Monoclinic ZrSnGe4Si2O16 from first principles

This crystal was built from SnGe2SiO8 (Pm; itself made from SiO2 by substitution) by replacing 50% of the Sn by Zr in an ordered pattern.

r2SCAN: meta-GGA DFT (VASP), gave the structure
PBE0@PBE: hybrid DFT (GPAW), at the r2SCAN geometry
PBEsol: plane-wave DFT (VASP), relaxed for itself

Computing times, on virtual CPUs of a shared server
Method | k-points | One run
r2SCAN (VASP) | 4×4×4 | not given
r2SCAN (GPAW) | 4×4×4 | 27 min on 8 CPUs
PBEsol (VASP) | 4×4×4 | not given
TASK (GPAW) | 4×4×4 | 17 min on 8 CPUs
PBE0@PBE (GPAW) | 2×2×2 | 12 min on 4 CPUs
One run is the wall time to compute the 24-atom cell from scratch, at fixed geometry with those k-points, plus any analysis of its bands, orbitals and charges, which differs between methods.

The crystal is monoclinic, Cm (No. 8), with a = 8.904 Å, b = 5.824 Å, c = 9.992 Å, β = 115.9°. Its sites are O 2a (0.527, 0, 0.360), 2a (0.025, 0, 0.357), 4b (0.298, 0.250, 0.410), 2a (0.239, 0, 0.170), 2a (0.739, 0, 0.166), 4b (0.445, 0.247, 0.106), 2a (0.752, 0, 0.824), 2a (0.255, 0, 0.826), 4b (0.057, 0.250, 0.881), 2a (0.480, 0, 0.647), 2a (0.983, 0, 0.649), 4b (0.199, 0.250, 0.602); Si 4b (0.120, 0.252, 0.737); Ge 4b (0.381, 0.249, 0.264), 2a (0.252, 0, 0.507), 2a (0.753, 0, 0.507); Zr 2a (0.996, 0, 0.994); Sn 2a (0.499, 0, 0.992).

At 0 K, the machine-learned potential MACE-MPA-0+D3(BJ) finds no imaginary vibration at the zone centre. Its r2SCAN energy of mixing from SnGe2SiO8 and ZrGe2SiO8 in the Pm structure is +5 meV/atom.

Band gap (eV): r2SCAN gives 2.85, PBE0@PBE gives 4.75, PBEsol gives 2.06
Formation energy (eV/atom): r2SCAN gives −2.269, PBEsol gives −2.172
Volume per atom (Å³): r2SCAN gives 9.71, PBEsol gives 9.77
Harmonic-mean electron mass (m_e): r2SCAN gives 0.347, PBEsol gives 0.318

In r2SCAN the gap is direct in this ordered cell; the valence edge is mainly O p; the conduction edge is mainly Ge s and O s.